Relaxed structures: Pd8Zn2Sb

In Pd8Zn2Sb, every Sb atom was replaced by P, Pb or Bi. Each began in the structure of Pd8Zn2Sb, and the atoms and the lattice relaxed within its symmetry.

Pd8Zn2Sb (C2/m), relaxed in PBEsol (VASP):
{"group": "C2/m", "cell": {"a": 13.75, "b": 4.051, "c": 6.087, "beta": 106.29}, "sites": [["Pd", "4i", 0.0424, 0.5, 0.733], ["Pd", "4i", 0.0983, 0, 0.4645], ["Pd", "4i", 0.1526, 0.5, 0.2145], ["Pd", "4i", 0.1793, 0, 0.9244], ["Sb", "2a", 0, 0, 0], ["Zn", "4i", 0.2201, 0.5, 0.6511]]}

Pd8Zn2P (C2/m), unstable to distortion according to a learned potential, relaxed in PBEsol (VASP):
{"group": "C2/m", "cell": {"a": 14.076, "b": 4.345, "c": 5.553, "beta": 111.22}, "sites": [["P", "2a", 0, 0, 0], ["Pd", "4i", 0.0105, 0.5, 0.7597], ["Pd", "4i", 0.1207, 0, 0.4064], ["Pd", "4i", 0.146, 0, 0.911], ["Pd", "4i", 0.1875, 0.5, 0.221], ["Zn", "4i", 0.1862, 0.5, 0.6871]]}

Pd8Zn2Pb (C2/m), relaxed in PBEsol (VASP):
{"group": "C2/m", "cell": {"a": 13.842, "b": 4.025, "c": 6.183, "beta": 106.54}, "sites": [["Pb", "2a", 0, 0, 0], ["Pd", "4i", 0.0445, 0.5, 0.7245], ["Pd", "4i", 0.1003, 0, 0.4709], ["Pd", "4i", 0.1503, 0.5, 0.2132], ["Pd", "4i", 0.1825, 0, 0.9231], ["Zn", "4i", 0.2225, 0.5, 0.6504]]}

Pd8Zn2Bi (C2/m), relaxed in PBEsol (VASP):
{"group": "C2/m", "cell": {"a": 13.866, "b": 4.043, "c": 6.206, "beta": 106.8}, "sites": [["Bi", "2a", 0, 0, 0], ["Pd", "4i", 0.0442, 0.5, 0.7255], ["Pd", "4i", 0.1002, 0, 0.4718], ["Pd", "4i", 0.1534, 0.5, 0.2195], ["Pd", "4i", 0.1824, 0, 0.9246], ["Zn", "4i", 0.2212, 0.5, 0.6517]]}
